Relaxed structures: LaAlGe

One point defect at a time was put into LaAlGe: Al-on-Ge antisite; La vacancy (site 2 of 2). The perfect cell has 48 atoms. Its lattice was held, and the atoms relaxed.

A neutral Al-on-Ge antisite in LaAlGe (P63/mmc), 48-atom cell, relaxed in r2SCAN:
{"group": "P3m1", "cell": {"a": 8.573, "c": 17.861}, "sites": [["Al", "1a", 0, 0, 0.1298], ["Al", "1a", 0, 0, 0.3746], ["Al", "1a", 0, 0, 0.6198], ["Al", "1c", "2/3", "1/3", 0.6291], ["Al", "1c", "2/3", "1/3", 0.8697], ["Al", "3d", 0.0004, 0.5002, 0.3714], ["Al", "3d", 0.1668, 0.3336, 0.8701], ["Al", "3d", 0.1671, 0.3341, 0.6289], ["Al", "3d", 0.5, 0.0001, 0.1298], ["Ge", "1a", 0, 0, 0.8792], ["Ge", "1c", "2/3", "1/3", 0.121], ["Ge", "1c", "2/3", "1/3", 0.3773], ["Ge", "3d", 0.0002, 0.5001, 0.8804], ["Ge", "3d", 0.0011, 0.5006, 0.6214], ["Ge", "3d", 0.1666, 0.3333, 0.1209], ["Ge", "3d", 0.1668, 0.3336, 0.3769], ["La", "1b", "1/3", "2/3", 0.0007], ["La", "1b", "1/3", "2/3", 0.2494], ["La", "1b", "1/3", "2/3", 0.4991], ["La", "1b", "1/3", "2/3", 0.7507], ["La", "3d", 0.3326, 0.1663, 0.2498], ["La", "3d", 0.3332, 0.1666, 0.0005], ["La", "3d", 0.3341, 0.167, 0.7504], ["La", "3d", 0.3357, 0.1678, 0.4993]]}

A neutral Al-on-Ge antisite in LaAlGe (P63/mmc), 48-atom cell, relaxed in PBEsol:
{"group": "P3m1", "cell": {"a": 8.562, "c": 17.279}, "sites": [["Al", "1a", 0, 0, 0.1296], ["Al", "1a", 0, 0, 0.3751], ["Al", "1a", 0, 0, 0.6193], ["Al", "1c", "2/3", "1/3", 0.6294], ["Al", "1c", "2/3", "1/3", 0.8701], ["Al", "3d", 0.0004, 0.5002, 0.3707], ["Al", "3d", 0.1668, 0.3336, 0.8703], ["Al", "3d", 0.167, 0.3341, 0.6293], ["Al", "3d", 0.5001, 0.0001, 0.1298], ["Ge", "1a", 0, 0, 0.8784], ["Ge", "1c", "2/3", "1/3", 0.1213], ["Ge", "1c", "2/3", "1/3", 0.3773], ["Ge", "3d", 0.0002, 0.5001, 0.88], ["Ge", "3d", 0.001, 0.5005, 0.6215], ["Ge", "3d", 0.1666, 0.3333, 0.1211], ["Ge", "3d", 0.1668, 0.3337, 0.377], ["La", "1b", "1/3", "2/3", 0.0007], ["La", "1b", "1/3", "2/3", 0.2494], ["La", "1b", "1/3", "2/3", 0.4993], ["La", "1b", "1/3", "2/3", 0.7506], ["La", "3d", 0.3322, 0.1661, 0.2499], ["La", "3d", 0.3331, 0.1666, 0.0004], ["La", "3d", 0.3346, 0.1673, 0.7506], ["La", "3d", 0.3366, 0.1683, 0.4992]]}

A neutral La vacancy (site 2 of 2) in LaAlGe (P63/mmc), 48-atom cell, relaxed in r2SCAN:
{"group": "P-6m2", "cell": {"a": 8.573, "c": 17.861}, "sites": [["Al", "2h", "1/3", "2/3", 0.3797], ["Al", "2i", "2/3", "1/3", 0.1197], ["Al", "6n", 0.159, 0.3181, 0.0997], ["Al", "6n", 0.3333, 0.1667, 0.3787], ["Ge", "2h", "1/3", "2/3", 0.1294], ["Ge", "2i", "2/3", "1/3", 0.369], ["Ge", "6n", 0.1667, 0.3335, 0.3693], ["Ge", "6n", 0.3342, 0.1671, 0.1339], ["La", "1b", 0, 0, 0.5], ["La", "2g", 0, 0, 0.2507], ["La", "3j", 0.5039, 0.0078, 0], ["La", "3k", 0.5001, 0.0002, 0.5], ["La", "6n", 0.0021, 0.501, 0.2491]]}

A neutral La vacancy (site 2 of 2) in LaAlGe (P63/mmc), 48-atom cell, relaxed in PBEsol:
{"group": "P-6m2", "cell": {"a": 8.562, "c": 17.279}, "sites": [["Al", "2h", "1/3", "2/3", 0.3802], ["Al", "2i", "2/3", "1/3", 0.1198], ["Al", "6n", 0.157, 0.314, 0.0959], ["Al", "6n", 0.3335, 0.1668, 0.3787], ["Ge", "2h", "1/3", "2/3", 0.1264], ["Ge", "2i", "2/3", "1/3", 0.3681], ["Ge", "6n", 0.1667, 0.3334, 0.369], ["Ge", "6n", 0.3345, 0.1673, 0.1342], ["La", "1b", 0, 0, 0.5], ["La", "2g", 0, 0, 0.2499], ["La", "3j", 0.5046, 0.0092, 0], ["La", "3k", 0.5002, 0.0004, 0.5], ["La", "6n", 0.0041, 0.502, 0.2481]]}

A neutral La vacancy (site 2 of 2) in LaAlGe (P63/mmc), 48-atom cell, relaxed in r2SCAN+SOC:
{"group": "P-6m2", "cell": {"a": 8.572, "c": 17.856}, "sites": [["Al", "2h", "1/3", "2/3", 0.3797], ["Al", "2i", "2/3", "1/3", 0.1198], ["Al", "6n", 0.159, 0.3181, 0.0997], ["Al", "6n", 0.3333, 0.1667, 0.3787], ["Ge", "2h", "1/3", "2/3", 0.1294], ["Ge", "2i", "2/3", "1/3", 0.3691], ["Ge", "6n", 0.1667, 0.3335, 0.3694], ["Ge", "6n", 0.3343, 0.1671, 0.1339], ["La", "1b", 0, 0, 0.5], ["La", "2g", 0, 0, 0.2507], ["La", "3j", 0.5039, 0.0078, 0], ["La", "3k", 0.5001, 0.0001, 0.5], ["La", "6n", 0.0021, 0.501, 0.2491]]}
